MgZrGa2 (P4/mmm)

The starting structure is a calculated one from the Open Quantum Materials Database.

How was it computed?
We optimised the atoms and lattice with plane-wave r2SCAN in our DFT code, keeping the symmetry. For comparison we relaxed it with PBEsol (our DFT code).

Computing times, on virtual CPUs of a shared AMD EPYC server
Method | k-points | One run
r2SCAN (our DFT code) | 8×8×9 | 21 s on 1 CPU
PBEsol (our DFT code) | 8×8×9 | 15 s on 1 CPU
TASK (VASP) | 8×8×9 | not given
MS2 (GPAW) | 8×8×9 | not given
HSE06 (our DFT code) | 7×7×7 | 38 s on 2 CPUs
One run is the wall time to compute the 4-atom cell from scratch, at fixed geometry with those k-points, plus any analysis of its bands, orbitals and charges, which differs between methods.

The plasma energy is the unscreened one, from the bands' slopes on the Fermi surface, which was sampled on a fine grid of its own, and not on the k-mesh. It is not the plasmon's energy, which is shifted by transitions between bands. Among metals that have been measured, Drude fits to optical data mostly come within 10% of such values for simple and noble metals. They are up to about 40% lower for transition metals and their compounds, and lower still for strongly correlated ones. The mean over directions is a root mean square. The resistivity is only the part that phonons cause in a perfect, ordered crystal, by the Boltzmann equation with harmonic phonons and no thermal expansion. In tests, half of 74 compounds measured 1.1 to 2 times r2SCAN's value, or 1.2 to 2.1 times PBEsol's, in part from their defects. A quarter measured more, carbides often several times as much, and a few about a third less than was computed. The mean over directions is the inverse of the mean conductivity, and is near a polycrystal's value.

Where are the atoms?
The crystal is tetragonal (P4/mmm). Its primitive cell in POSCAR format:
MgZrGa2
1.0
4.2217 0 0
0 4.2217 0
0 0 4.0002
Mg Ga Zr
1 2 1
Direct
0 0 0
0 0.5 0.5
0.5 0 0.5
0.5 0.5 0

What does the calculation predict?
Method | Formation energy (eV/atom) | Volume per atom (Å³) | Resistivity from phonons at 300 K (mean over directions), in μΩ cm | Drude plasma energy (mean over directions), in eV
r2SCAN | −0.485 | 17.82 | 9.1 | 5.52
PBEsol | −0.481 | 17.49 | 8.7 | 5.47

It has no band gap in r2SCAN, and the states at the Fermi level are mainly Zr d and Ga p. It has none in HSE06 either.

What is known of its stability?
At 0 K, r2SCAN finds no imaginary vibration in a supercell of 108 atoms, though the machine-learned potential MACE-MPA-0 finds it unstable, with imaginary vibration in a supercell of 32 atoms (down to 45i cm⁻¹).